Relaxed structures: In5P3Sb2

Biaxial strain was applied to In5P3Sb2 in the (001) plane. Positive strain is tensile. The atoms and the rest of the lattice relaxed, so that the only stress is the imposed one.

In5P3Sb2 (Imm2), relaxed in PBEsol (VASP):
{"group": "Imm2", "cell": {"a": 4.334, "b": 21.767, "c": 6.096}, "sites": [["In", "2b", 0, 0.5, 0.0185], ["In", "4d", 0, 0.0915, 0.0171], ["In", "4d", 0, 0.3105, 0.9711], ["P", "2a", 0, 0, 0.7523], ["P", "4d", 0, 0.4091, 0.749], ["Sb", "4d", 0, 0.1969, 0.7524]]}

In5P3Sb2 (Imm2), relaxed in GAM (VASP):
{"group": "Imm2", "cell": {"a": 4.426, "b": 22.271, "c": 6.226}, "sites": [["In", "2a", 0, 0, 0.0167], ["In", "4d", 0, 0.1883, 0.9706], ["In", "4d", 0, 0.4095, 0.0175], ["P", "2b", 0, 0.5, 0.7535], ["P", "4d", 0, 0.0905, 0.75], ["Sb", "4d", 0, 0.3033, 0.7518]]}

In5P3Sb2 (Imm2), +1.5% biaxial strain in the (001) plane, relaxed in r2SCAN (VASP):
{"group": "Imm2", "cell": {"a": 4.42, "b": 22.206, "c": 6.027}, "sites": [["In", "2a", 0, 0, 0.017], ["In", "4d", 0, 0.1896, 0.972], ["In", "4d", 0, 0.4086, 0.0167], ["P", "2b", 0, 0.5, 0.7519], ["P", "4d", 0, 0.0913, 0.7491], ["Sb", "4d", 0, 0.303, 0.7527]]}

In5P3Sb2 (Imm2), +1.5% biaxial strain in the (001) plane, relaxed in PBEsol (VASP):
{"group": "Imm2", "cell": {"a": 4.399, "b": 22.093, "c": 5.991}, "sites": [["In", "2a", 0, 0, 0.0174], ["In", "4d", 0, 0.1894, 0.972], ["In", "4d", 0, 0.4086, 0.0167], ["P", "2b", 0, 0.5, 0.7514], ["P", "4d", 0, 0.0911, 0.7485], ["Sb", "4d", 0, 0.3028, 0.7534]]}

In5P3Sb2 (Imm2), +1.5% biaxial strain in the (001) plane, relaxed in GAM (VASP):
{"group": "Imm2", "cell": {"a": 4.492, "b": 22.604, "c": 6.141}, "sites": [["In", "2a", 0, 0, 0.9845], ["In", "4d", 0, 0.188, 0.0283], ["In", "4d", 0, 0.4097, 0.9832], ["P", "2b", 0, 0.5, 0.2471], ["P", "4d", 0, 0.0906, 0.2504], ["Sb", "4d", 0, 0.3031, 0.2473]]}

In5P3Sb2 (Imm2), +3% biaxial strain in the (001) plane, relaxed in r2SCAN (VASP):
{"group": "Imm2", "cell": {"a": 4.485, "b": 22.534, "c": 5.922}, "sites": [["In", "2b", 0, 0.5, 0.984], ["In", "4d", 0, 0.0913, 0.9838], ["In", "4d", 0, 0.3105, 0.027], ["P", "2a", 0, 0, 0.2489], ["P", "4d", 0, 0.4085, 0.2514], ["Sb", "4d", 0, 0.1971, 0.2464]]}

In5P3Sb2 (Imm2), +3% biaxial strain in the (001) plane, relaxed in PBEsol (VASP):
{"group": "Imm2", "cell": {"a": 4.464, "b": 22.42, "c": 5.884}, "sites": [["In", "2b", 0, 0.5, 0.0164], ["In", "4d", 0, 0.0913, 0.0163], ["In", "4d", 0, 0.3108, 0.9729], ["P", "2a", 0, 0, 0.7505], ["P", "4d", 0, 0.4087, 0.748], ["Sb", "4d", 0, 0.1974, 0.7544]]}

In5P3Sb2 (Imm2), +3% biaxial strain in the (001) plane, relaxed in GAM (VASP):
{"group": "Imm2", "cell": {"a": 4.559, "b": 22.939, "c": 6.055}, "sites": [["In", "2a", 0, 0, 0.0142], ["In", "4d", 0, 0.1876, 0.973], ["In", "4d", 0, 0.4099, 0.016], ["P", "2b", 0, 0.5, 0.7522], ["P", "4d", 0, 0.0907, 0.7492], ["Sb", "4d", 0, 0.303, 0.7536]]}

In5P3Sb2 (Imm2), +4.5% biaxial strain in the (001) plane, relaxed in r2SCAN (VASP):
{"group": "Imm2", "cell": {"a": 4.551, "b": 22.863, "c": 5.815}, "sites": [["In", "2a", 0, 0, 0.9851], ["In", "4d", 0, 0.1892, 0.026], ["In", "4d", 0, 0.4088, 0.9843], ["P", "2b", 0, 0.5, 0.2499], ["P", "4d", 0, 0.0916, 0.252], ["Sb", "4d", 0, 0.3027, 0.2453]]}

In5P3Sb2 (Imm2), +4.5% biaxial strain in the (001) plane, relaxed in PBEsol (VASP):
{"group": "Imm2", "cell": {"a": 4.529, "b": 22.746, "c": 5.772}, "sites": [["In", "2a", 0, 0, 0.0153], ["In", "4d", 0, 0.1889, 0.9739], ["In", "4d", 0, 0.4088, 0.0158], ["P", "2b", 0, 0.5, 0.7495], ["P", "4d", 0, 0.0915, 0.7473], ["Sb", "4d", 0, 0.3024, 0.7557]]}

In5P3Sb2 (Imm2), +4.5% biaxial strain in the (001) plane, relaxed in GAM (VASP):
{"group": "Imm2", "cell": {"a": 4.625, "b": 23.273, "c": 5.968}, "sites": [["In", "2a", 0, 0, 0.0129], ["In", "4d", 0, 0.1871, 0.9744], ["In", "4d", 0, 0.4101, 0.0152], ["P", "2b", 0, 0.5, 0.7513], ["P", "4d", 0, 0.0907, 0.7486], ["Sb", "4d", 0, 0.3029, 0.7547]]}

In5P3Sb2 (Imm2), +4.5% biaxial strain in the (001) plane, other dimensions held, relaxed in r2SCAN (VASP):
{"group": "Imm2", "cell": {"a": 4.551, "b": 22.863, "c": 6.129}, "sites": [["In", "2b", 0, 0.5, 0.9858], ["In", "4d", 0, 0.0913, 0.9845], ["In", "4d", 0, 0.3104, 0.0254], ["P", "2a", 0, 0, 0.2474], ["P", "4d", 0, 0.4082, 0.2504], ["Sb", "4d", 0, 0.197, 0.2481]]}

In5P3Sb2 (Imm2), +4.5% biaxial strain in the (001) plane, other dimensions held, relaxed in PBEsol (VASP):
{"group": "Imm2", "cell": {"a": 4.529, "b": 22.746, "c": 6.096}, "sites": [["In", "2a", 0, 0, 0.9856], ["In", "4d", 0, 0.1894, 0.0254], ["In", "4d", 0, 0.4087, 0.9844], ["P", "2b", 0, 0.5, 0.2479], ["P", "4d", 0, 0.0917, 0.2508], ["Sb", "4d", 0, 0.3028, 0.2476]]}

In5P3Sb2 (Imm2), +4.5% biaxial strain in the (001) plane, other dimensions held, relaxed in GAM (VASP):
{"group": "Imm2", "cell": {"a": 4.625, "b": 23.273, "c": 6.226}, "sites": [["In", "2b", 0, 0.5, 0.0127], ["In", "4d", 0, 0.09, 0.0152], ["In", "4d", 0, 0.3126, 0.9742], ["P", "2a", 0, 0, 0.754], ["P", "4d", 0, 0.4091, 0.7503], ["Sb", "4d", 0, 0.1969, 0.752]]}
